Relaxed structures: Ta5Mo2

The outermost plane of Ta on both faces of a (0001) film of Ta5Mo2 was replaced by V, Nb or W. The film has 14 atoms in its cell. They relaxed, at the in-plane lattice that an earlier step gave it.

A (0001) film of Ta5Mo2, about 13 Å thick ({111} on the underlying cubic axes), relaxed in PBEsol:
14
Lattice="4.5842 0 0 -2.2921 3.97 0 0 0 25.1889" pbc="T T F"
Ta 2.292 1.323 6.805
Ta 0 2.647 7.625
Mo 0 0 8.303
Ta 2.292 1.323 9.399
Mo 0 2.647 10.261
Ta 0 0 11.144
Ta 2.292 1.323 12.202
Ta 0 2.647 12.986
Ta 0 0 14.045
Mo 2.292 1.323 14.928
Ta 0 2.647 15.79
Mo 0 0 16.886
Ta 2.292 1.323 17.563
Ta 0 2.647 18.384

A (0001) film of Ta5Mo2, about 13 Å thick ({111} on the underlying cubic axes), relaxed in r2SCAN:
14
Lattice="4.5842 0 0 -2.2921 3.97 0 0 0 25.1889" pbc="T T F"
Ta 2.292 1.323 6.703
Ta 0 2.647 7.554
Mo 0 0 8.216
Ta 2.292 1.323 9.35
Mo 0 2.647 10.223
Ta 0 0 11.119
Ta 2.292 1.323 12.208
Ta 0 2.647 12.981
Ta 0 0 14.07
Mo 2.292 1.323 14.966
Ta 0 2.647 15.839
Mo 0 0 16.973
Ta 2.292 1.323 17.635
Ta 0 2.647 18.486

A (0001) film of Ta5Mo2, about 13 Å thick ({111} on the underlying cubic axes), with V for the outermost Ta, spin-polarized, relaxed in PBEsol:
14
Lattice="4.5842 0 0 -2.2921 3.97 0 0 0 24.5798" pbc="T T F"
V 2.292 1.323 6.575
Ta 0 2.647 7.338
Mo 0 0 8.049
Ta 2.292 1.323 9.042
Mo 0 2.647 9.96
Ta 0 0 10.837
Ta 2.292 1.323 11.891
Ta 0 2.647 12.689
Ta 0 0 13.743
Mo 2.292 1.323 14.62
Ta 0 2.647 15.538
Mo 0 0 16.531
Ta 2.292 1.323 17.242
V 0 2.647 18.005

A (0001) film of Ta5Mo2, about 13 Å thick ({111} on the underlying cubic axes), with V for the outermost Ta, spin-polarized, relaxed in r2SCAN (doubtful):
14
Lattice="4.5842 0 0 -2.2921 3.97 0 0 0 24.5798" pbc="T T F"
V 2.292 1.323 6.355
Ta 0 2.647 7.283
Mo 0 0 8.021
Ta 2.292 1.323 8.974
Mo 0 2.647 9.947
Ta 0 0 10.836
Ta 2.292 1.323 11.893
Ta 0 2.647 12.687
Ta 0 0 13.744
Mo 2.292 1.323 14.633
Ta 0 2.647 15.606
Mo 0 0 16.559
Ta 2.292 1.323 17.297
V 0 2.647 18.224

A (0001) film of Ta5Mo2, about 13 Å thick ({111} on the underlying cubic axes), with Nb for the outermost Ta, relaxed in PBEsol:
14
Lattice="4.5842 0 0 -2.2921 3.97 0 0 0 24.5798" pbc="T T F"
Nb 2.292 1.323 6.497
Ta 0 2.647 7.346
Mo 0 0 8.048
Ta 2.292 1.323 9.081
Mo 0 2.647 9.972
Ta 0 0 10.844
Ta 2.292 1.323 11.893
Ta 0 2.647 12.687
Ta 0 0 13.735
Mo 2.292 1.323 14.607
Ta 0 2.647 15.499
Mo 0 0 16.532
Ta 2.292 1.323 17.234
Nb 0 2.647 18.083

A (0001) film of Ta5Mo2, about 13 Å thick ({111} on the underlying cubic axes), with Nb for the outermost Ta, relaxed in r2SCAN:
14
Lattice="4.5842 0 0 -2.2921 3.97 0 0 0 24.5798" pbc="T T F"
Nb 2.292 1.323 6.388
Ta 0 2.647 7.277
Mo 0 0 7.971
Ta 2.292 1.323 9.032
Mo 0 2.647 9.937
Ta 0 0 10.822
Ta 2.292 1.323 11.9
Ta 0 2.647 12.679
Ta 0 0 13.757
Mo 2.292 1.323 14.643
Ta 0 2.647 15.548
Mo 0 0 16.609
Ta 2.292 1.323 17.302
Nb 0 2.647 18.192

A (0001) film of Ta5Mo2, about 13 Å thick ({111} on the underlying cubic axes), with W for the outermost Ta, relaxed in PBEsol:
14
Lattice="4.5842 0 0 -2.2921 3.97 0 0 0 24.5798" pbc="T T F"
W 2.292 1.323 6.613
Ta 0 2.647 7.312
Mo 0 0 7.986
Ta 2.292 1.323 9.091
Mo 0 2.647 9.97
Ta 0 0 10.843
Ta 2.292 1.323 11.899
Ta 0 2.647 12.68
Ta 0 0 13.737
Mo 2.292 1.323 14.61
Ta 0 2.647 15.489
Mo 0 0 16.594
Ta 2.292 1.323 17.267
W 0 2.647 17.966

A (0001) film of Ta5Mo2, about 13 Å thick ({111} on the underlying cubic axes), with W for the outermost Ta, relaxed in r2SCAN:
14
Lattice="4.5842 0 0 -2.2921 3.97 0 0 0 24.5798" pbc="T T F"
W 2.292 1.323 6.543
Ta 0 2.647 7.266
Mo 0 0 7.94
Ta 2.292 1.323 9.041
Mo 0 2.647 9.945
Ta 0 0 10.829
Ta 2.292 1.323 11.903
Ta 0 2.647 12.677
Ta 0 0 13.751
Mo 2.292 1.323 14.635
Ta 0 2.647 15.539
Mo 0 0 16.64
Ta 2.292 1.323 17.314
W 0 2.647 18.037
